Crystal record: ZrMo2N3 (Immm)

This crystal was modelled from ZrTi2N3 (Immm; itself made from TiN by substitution) by replacing Ti by Mo.

Method
The geometry is from r2SCAN (VASP, 520 eV cutoff) under symmetry constraints. Values from PBEsol (VASP) and the machine-learned potential PET-OMat-S follow a separate relaxation.

Computing times, on virtual CPUs of a shared server
Method | k-points | One run
r2SCAN (VASP) | 12×12×12 | not given
r2SCAN (GPAW) | 12×12×12 | 18 min on 8 CPUs
PBEsol (VASP) | 12×12×12 | not given
MS2 (VASP) | 12×12×12 | not given
PET-OMat-S | n/a | under 1 s on 1 CPU
One run is the wall time to compute the 6-atom cell from scratch, at fixed geometry with those k-points, plus any analysis of its bands, orbitals and charges, which differs between methods.

A machine-learned potential finds that this structure, once disturbed, distorts and gains at least 68 meV per atom. The density of states is a broadened average over interpolated bands, and can be 20% or more from the value at the Fermi level itself.

Structure
data_ZrMo2N3
_symmetry_space_group_name_H-M 'Immm'
_symmetry_Int_Tables_number 71
_cell_length_a 3.105
_cell_length_b 4.366
_cell_length_c 9.688
_cell_angle_alpha 90
_cell_angle_beta 90
_cell_angle_gamma 90
loop_
_atom_site_label
_atom_site_fract_x
_atom_site_fract_y
_atom_site_fract_z
N1 0.5 0 0.1588
N2 0 0.5 0
Mo1 0 0 0.3095
Zr1 0 0 0

Stability
At 0 K, PET-OMat-S finds it unstable, with imaginary vibration at the zone centre (down to 196i cm⁻¹).

Properties
Property | Method and value
Formation energy (eV/atom) | r2SCAN gives −0.801, PBEsol gives −0.848, PET-OMat-S gives −0.732
Volume per atom (Å³) | r2SCAN gives 10.95, PBEsol gives 10.50, PET-OMat-S gives 10.98
Density of states at E_F (states/eV per atom) | r2SCAN gives 0.47, PBEsol gives 0.63

It has no band gap in r2SCAN, and the states at the Fermi level are mainly Mo d.